Relaxed structures: Zr3NiCu2Al3

Films of Zr3NiCu2Al3 with (10-10) faces were cut to different thicknesses. Each has the bulk's composition, and bare surfaces. Indices refer to the conventional cell of the ordered crystal (P-62m). The in-plane lattice was held at the bulk's, and all atoms relaxed.

The (10-10) surface of Zr3NiCu2Al3 (P-62m), 5.6 Å film, relaxed in r2SCAN:
9
Lattice="6.5213 0 0 0 3.9732 0 0 0 17.6017" pbc="T T F"
Zr 1.976 0 6.658
Cu 6.517 1.987 7.05
Al 4.052 1.987 7.378
Ni 3.213 0 8.801
Zr 5.85 0 8.801
Al 1.715 1.987 8.801
Al 4.052 1.987 10.224
Cu 6.517 1.987 10.552
Zr 1.976 0 10.943

The (10-10) surface of Zr3NiCu2Al3 (P-62m), 5.6 Å film, relaxed in PBEsol:
9
Lattice="6.4929 0 0 0 3.9354 0 0 0 17.6017" pbc="T T F"
Zr 1.953 0 6.67
Cu 6.492 1.968 7.033
Al 4.039 1.968 7.368
Ni 3.21 0 8.801
Zr 5.835 0 8.801
Al 1.699 1.968 8.801
Al 4.039 1.968 10.234
Cu 6.492 1.968 10.569
Zr 1.953 0 10.932

The (10-10) surface of Zr3NiCu2Al3 (P-62m), 11.2 Å film, relaxed in r2SCAN:
18
Lattice="6.5213 0 0 0 3.9732 0 0 0 23.2246" pbc="T T F"
Zr 2.054 0 6.681
Cu 0.004 1.987 7.012
Al 4.055 1.987 7.411
Ni 3.231 0 8.848
Zr 5.892 0 8.762
Al 1.683 1.987 8.84
Al 4.043 1.987 10.185
Cu 6.49 1.987 10.645
Zr 1.894 0 11.136
Zr 5.154 0 12.089
Cu 3.23 1.987 12.58
Al 0.782 1.987 13.04
Ni 6.492 0 14.376
Al 4.943 1.987 14.384
Zr 2.632 0 14.463
Al 0.794 1.987 15.813
Cu 3.265 1.987 16.213
Zr 5.314 0 16.544

The (10-10) surface of Zr3NiCu2Al3 (P-62m), 11.2 Å film, relaxed in PBEsol:
18
Lattice="6.4929 0 0 0 3.9354 0 0 0 23.2246" pbc="T T F"
Zr 2.02 0 6.696
Cu 0.008 1.968 7.011
Al 4.037 1.968 7.41
Zr 5.868 0 8.772
Ni 3.223 0 8.858
Al 1.668 1.968 8.854
Al 4.032 1.968 10.195
Cu 6.466 1.968 10.652
Zr 1.896 0 11.133
Zr 5.143 0 12.091
Cu 3.219 1.968 12.573
Al 0.786 1.968 13.03
Ni 6.47 0 14.367
Al 4.914 1.968 14.371
Zr 2.622 0 14.452
Al 0.791 1.968 15.814
Cu 3.254 1.968 16.213
Zr 5.266 0 16.529

The (10-10) surface of Zr3NiCu2Al3 (P-62m), 16.9 Å film, relaxed in r2SCAN:
27
Lattice="6.5213 0 0 0 3.9732 0 0 0 28.8475" pbc="T T F"
Zr 2.061 0 6.669
Cu 0.016 1.987 7.003
Al 4.068 1.987 7.401
Ni 3.243 0 8.834
Zr 5.905 0 8.751
Al 1.695 1.987 8.83
Al 4.065 1.987 10.171
Cu 6.51 1.987 10.648
Zr 1.903 0 11.112
Zr 5.169 0 12.106
Cu 3.229 1.987 12.558
Al 0.756 1.987 13.048
Zr 2.638 0 14.424
Ni 6.503 0 14.424
Al 4.914 1.987 14.424
Al 0.756 1.987 15.799
Cu 3.229 1.987 16.29
Zr 5.169 0 16.741
Zr 1.903 0 17.736
Cu 6.51 1.987 18.199
Al 4.065 1.987 18.677
Ni 3.243 0 20.014
Al 1.695 1.987 20.018
Zr 5.905 0 20.097
Al 4.068 1.987 21.446
Cu 0.016 1.987 21.845
Zr 2.061 0 22.178

The (10-10) surface of Zr3NiCu2Al3 (P-62m), 16.9 Å film, relaxed in PBEsol:
27
Lattice="6.4929 0 0 0 3.9354 0 0 0 28.8475" pbc="T T F"
Zr 2.026 0 6.698
Cu 0.016 1.968 7.016
Al 4.047 1.968 7.414
Zr 5.88 0 8.774
Ni 3.231 0 8.859
Al 1.678 1.968 8.856
Al 4.051 1.968 10.194
Cu 6.482 1.968 10.668
Zr 1.899 0 11.126
Zr 5.152 0 12.117
Cu 3.22 1.968 12.566
Al 0.763 1.968 13.048
Zr 2.637 0 14.424
Ni 6.482 0 14.424
Al 4.891 1.968 14.424
Al 0.763 1.968 15.8
Cu 3.22 1.968 16.282
Zr 5.152 0 16.731
Zr 1.899 0 17.722
Cu 6.482 1.968 18.18
Al 4.051 1.968 18.654
Ni 3.231 0 19.989
Al 1.678 1.968 19.992
Zr 5.88 0 20.074
Al 4.047 1.968 21.434
Cu 0.016 1.968 21.831
Zr 2.026 0 22.149

The (10-10) surface of Zr3NiCu2Al3 (P-62m), 22.5 Å film, relaxed in r2SCAN:
36
Lattice="6.5213 0 0 0 3.9732 0 0 0 34.4704" pbc="T T F"
Zr 2.066 0 6.655
Cu 0.021 1.987 6.988
Al 4.072 1.987 7.387
Zr 5.91 0 8.735
Ni 3.247 0 8.82
Al 1.7 1.987 8.815
Al 4.071 1.987 10.156
Cu 6.516 1.987 10.636
Zr 1.909 0 11.099
Zr 5.174 0 12.089
Cu 3.236 1.987 12.543
Al 0.765 1.987 13.037
Zr 2.646 0 14.414
Ni 6.506 0 14.407
Al 4.92 1.987 14.409
Al 0.774 1.987 15.785
Cu 3.245 1.987 16.292
Zr 5.173 0 16.715
Zr 1.913 0 17.756
Cu 6.506 1.987 18.178
Al 4.035 1.987 18.686
Ni 3.246 0 20.064
Zr 5.907 0 20.057
Al 1.659 1.987 20.062
Al 4.026 1.987 21.434
Cu 6.496 1.987 21.928
Zr 1.913 0 22.382
Zr 5.17 0 23.371
Cu 3.256 1.987 23.835
Al 0.81 1.987 24.314
Zr 2.65 0 25.736
Ni 6.508 0 25.651
Al 4.961 1.987 25.655
Al 0.812 1.987 27.084
Cu 3.281 1.987 27.482
Zr 5.326 0 27.816

The (10-10) surface of Zr3NiCu2Al3 (P-62m), 22.5 Å film, relaxed in PBEsol:
36
Lattice="6.4929 0 0 0 3.9354 0 0 0 34.4704" pbc="T T F"
Zr 2.03 0 6.696
Cu 0.02 1.968 7.014
Al 4.051 1.968 7.413
Zr 5.883 0 8.771
Ni 3.235 0 8.857
Al 1.682 1.968 8.854
Al 4.056 1.968 10.192
Cu 6.488 1.968 10.668
Zr 1.905 0 11.125
Zr 5.157 0 12.113
Cu 3.225 1.968 12.563
Al 0.77 1.968 13.049
Zr 2.641 0 14.426
Ni 6.482 0 14.422
Al 4.894 1.968 14.422
Al 0.778 1.968 15.799
Cu 3.234 1.968 16.296
Zr 5.152 0 16.72
Zr 1.905 0 17.751
Cu 6.48 1.968 18.174
Al 4.025 1.968 18.672
Ni 3.236 0 20.049
Zr 5.888 0 20.044
Al 1.648 1.968 20.048
Al 4.016 1.968 21.422
Cu 6.471 1.968 21.907
Zr 1.91 0 22.358
Zr 5.151 0 23.345
Cu 3.241 1.968 23.803
Al 0.81 1.968 24.279
Ni 6.481 0 25.614
Al 4.928 1.968 25.616
Zr 2.637 0 25.699
Al 0.805 1.968 27.058
Cu 3.266 1.968 27.456
Zr 5.277 0 27.775
